Relaxed structures: AlIn2N3

In AlIn2N3, every Al atom was replaced by Ga or La. Each began in the structure of AlIn2N3, and the atoms and the lattice relaxed within its symmetry.

GaIn2N3 (P-3m1), relaxed in PBE (VASP):
{"group": "P-3m1", "cell": {"a": 3.229, "c": 7.937}, "sites": [["Ga", "1b", 0, 0, 0.5], ["In", "2d", "1/3", "2/3", 0.826], ["N", "1a", 0, 0, 0], ["N", "2d", "1/3", "2/3", 0.3517]]}

LaIn2N3 (P-3m1), relaxed in PBE (VASP):
{"group": "P-3m1", "cell": {"a": 3.522, "c": 8.269}, "sites": [["In", "2d", "1/3", "2/3", 0.8398], ["La", "1b", 0, 0, 0.5], ["N", "1a", 0, 0, 0], ["N", "2d", "1/3", "2/3", 0.3199]]}

GaIn2N3 (P-3m1), held on the lattice of AlIn2N3, relaxed in PBE (VASP):
{"group": "P-3m1", "cell": {"a": 3.179, "c": 7.877}, "sites": [["Ga", "1b", 0, 0, 0.5], ["In", "2d", "1/3", "2/3", 0.8257], ["N", "1a", 0, 0, 0], ["N", "2d", "1/3", "2/3", 0.3522]]}
